Monoclinic Ge2AsP from first principles

The starting structure is that of GeP (C2/m), with 1/2 of the P replaced by As in one ordered arrangement.

How was it computed?
The geometry is from PBE+D3(BJ) (GPAW, 350 eV cutoff) under symmetry constraints. Single-point runs followed with the hybrid PBE0@PBE (GPAW). Values from the machine-learned potential MACE-MPA-0+D3(BJ) follow a separate relaxation.

Computing times, on virtual CPUs of a shared server
Method | k-points | One run
PBE+D3(BJ) (GPAW) | 7×7×3 | 81 s on 4 CPUs
PBE0@PBE (GPAW) | 4×4×2 | 5.7 min on 2 CPUs
MACE-MPA-0+D3(BJ) | n/a | under 1 s on 1 CPU
One run is the wall time to compute the 12-atom cell from scratch, at fixed geometry with those k-points, plus any analysis of its bands, orbitals and charges, which differs between methods.

The formation energy's elemental references include orthorhombic P.

Where are the atoms?
The crystal is monoclinic, Cm (No. 8), with a = 14.903 Å, b = 3.757 Å, c = 9.236 Å, β = 98.7°. Its sites are P 2a (0.9659, 0, 0.159), 2a (0.3526, 0, 0.813), 2a (0.3400, 0, 0.456); Ge 2a (0.6246, 0, 0.929), 2a (0.3742, 0, 0.071), 2a (0.7529, 0, 0.789), 2a (0.2513, 0, 0.221), 2a (0.0706, 0, 0.586), 2a (0.9300, 0, 0.404); As 2a (0.0249, 0, 0.835), 2a (0.6434, 0, 0.200), 2a (0.6697, 0, 0.537).

What does the calculation predict?
Method | Band gap (eV) | Formation energy (eV/atom) | Volume per atom (Å³) | Bulk modulus (GPa)
PBE+D3(BJ) | 0.29 | −0.020 | 21.30 | n/a
PBE0@PBE | 1.13 | n/a | n/a | n/a
MACE-MPA-0+D3(BJ) | n/a | −0.009 | 21.88 | 51

The PBE+D3(BJ) gap is so narrow that the bands may be crossed or inverted.

What is known of its stability?
At 0 K, MACE-MPA-0+D3(BJ) finds no imaginary vibration in a supercell of 24 atoms.